Crystal record: InGa3As2Sb2 (Pmm2)

The starting structure is that of GaAs (F-43m), with 1/4 of the Ga replaced by In and 1/2 of the As replaced by Sb in one ordered arrangement.

Method
VASP relaxed the cell in r2SCAN, with PBE PAW potentials (Ga_d, As, In_d, Sb), a 450 eV cutoff, Gaussian smearing of 0.1 eV. That geometry also served for the hybrid HSE06 (VASP). A copy was also relaxed with PBEsol (ABINIT).

Computing times, on virtual CPUs of a shared Intel Xeon server
Method | k-points | One run
r2SCAN (VASP) | 8×4×6 | not given
r2SCAN (GPAW) | 8×4×6 | 2.9 min on 8 CPUs
PBEsol (ABINIT) | 8×4×6 | not given
SCAN (VASP) | 8×4×6 | not given
PBE0-1/3 (VASP) | 5×3×3 | not given
HSE06 (VASP) | 8×4×6 | not given
One run is the wall time to compute the 8-atom cell from scratch, at fixed geometry with those k-points, plus any analysis of its bands, orbitals and charges, which differs between methods. HSE06 (VASP) takes its exact exchange from every second k-point along each axis.

Spin-orbit coupling is left out of the properties listed below, though the crystal holds Sb.

Properties
Band gap (eV): r2SCAN gives 0.00, HSE06 gives 0.35, PBEsol gives 0.00
Formation energy (eV/atom): r2SCAN gives −0.291, PBEsol gives −0.158
Volume per atom (Å³): r2SCAN gives 27.20, PBEsol gives 26.96

It has no band gap in r2SCAN. PBE0-1/3 typically makes a semiconductor's gap 1.1 eV too wide. The hybrid PBE0-1/3 in the program VASP disagrees on the band gap, giving 1.27 eV.

Stability
At 0 K, the machine-learned potential PET-OMat-S finds no imaginary vibration in a supercell of 32 atoms.

Structure
{"space_group": "Pmm2 (No. 25)", "abc_angstrom": [4.255, 8.489, 6.024], "angles": [90, 90, 90], "sites": [["Ga", "2h", 0.5, 0.2572, 0.5165], ["Ga", "1b", 0, 0.5, 0.9849], ["As", "1c", 0.5, 0, 0.7236], ["As", "1d", 0.5, 0.5, 0.7581], ["In", "1a", 0, 0, 0.9809], ["Sb", "2g", 0, 0.2608, 0.2597]]}

In has 2 As at 2.63 and 2 Sb at 2.78 Å; Ga has 2 As at 2.51 to 2.53 and 2 Sb at 2.62 to 2.63 Å.